Relaxed structures: Hf4CrN5

In Hf4CrN5, one N atom in 15 (next to 2 Cr and 4 Hf) was replaced by C, O or P. All runs used one cell of 30 atoms, in which the atoms and the lattice relaxed.

C substituting for N (next to 2 Cr and 4 Hf) in Hf4CrN5 (I4/m), 1 in 15, spin-polarized, relaxed in PBEsol (VASP):
{"group": "I4/m", "cell": {"a": 7.004, "c": 13.364}, "sites": [["C", "2b", 0, 0, 0.5], ["Cr", "2a", 0, 0, 0], ["Cr", "4e", 0, 0, 0.3393], ["Hf", "8h", 0.1049, 0.2985, 0.5], ["Hf", "16i", 0.1069, 0.2989, 0.1665], ["N", "4e", 0, 0, 0.1662], ["N", "8h", 0.0994, 0.2954, 0], ["N", "16i", 0.0988, 0.2992, 0.3328]]}

P substituting for N (next to 2 Cr and 4 Hf) in Hf4CrN5 (I4/m), 1 in 15, spin-polarized, relaxed in PBEsol (VASP):
30
Lattice="7.1069 0.0001 0 0.0001 7.1071 -0.0002 -3.5534 3.5533 6.7073" pbc="T T T"
N 4.943 0.707 0.01
Hf 2.771 1.433 0.007
N 0.701 2.158 0.01
Hf 5.668 2.777 0.007
Hf 1.426 4.331 0.007
N 6.393 4.949 0.01
Hf 4.324 5.675 0.007
N 2.152 6.4 0.01
Cr -0.008 7.104 0.125
Cr 3.545 3.552 2.108
N 2.84 1.395 2.225
Hf 0.771 2.121 2.228
N 5.705 2.846 2.225
N 1.389 4.261 2.225
Hf -0.783 4.986 2.228
N 4.255 5.712 2.225
Hf 2.115 6.331 2.228
Hf 4.98 7.884 2.227
N -0.006 7.107 2.293
Hf -1.287 2.718 4.471
P 3.547 3.554 4.47
Hf 1.275 4.389 4.471
N -0.759 5.023 4.471
Hf 4.383 5.826 4.471
N 2.078 6.354 4.471
Cr -0.007 7.106 4.471
N -2.09 7.86 4.471
Hf 2.712 8.388 4.471
N 0.747 9.191 4.471
N -0.006 7.107 6.649
